Crystal record: ZrMoO4F2 (Pmmm)

ZrMoO4F2 was built from ZrWO4F2 (Pmmm; itself made from TaO2F by substitution) by replacing W by Mo.

Method
We optimised the atoms and lattice with plane-wave PBE in VASP, keeping the symmetry. For comparison we relaxed it with the machine-learned potential PET-OMAD-S.

Computing times, on virtual CPUs of a shared server
Method | k-points | One run
PBE (VASP) | 10×9×5 | 2.8 min on 4 CPUs
PET-OMAD-S | n/a | under 1 s on 1 CPU
One run is the wall time to compute the 8-atom cell from scratch, at fixed geometry with those k-points, plus any analysis of its bands, orbitals and charges, which differs between methods.

A machine-learned potential finds that this structure, once disturbed, distorts and gains at least 60 meV per atom. The density of states is a broadened average over interpolated bands, and can be 20% or more from the value at the Fermi level itself.

Structure
The crystal is orthorhombic (Pmmm). Its primitive cell in extended XYZ format, in Å:
8
Lattice="3.9081 0 0 0 4.1533 0 0 0 7.9433" pbc="T T T"
O 1.954 0 0
O 0 0 1.815
O 1.954 0 3.972
O 0 0 6.129
F 0 2.077 0
F 0 2.077 3.972
Zr 0 0 3.972
Mo 0 0 0

Stability
At 0 K, PET-OMAD-S finds it unstable, with imaginary vibration at the zone centre (down to 302i cm⁻¹).

Properties
Method | Formation energy (eV/atom) | Volume per atom (Å³) | Bulk modulus (GPa) | Density of states at E_F (states/eV per atom)
PBE | −2.567 | 16.12 | n/a | 0.24
PET-OMAD-S | n/a | 15.71 | 141 | n/a

It has no band gap in PBE, and the states at the Fermi level are mainly O p and Mo d.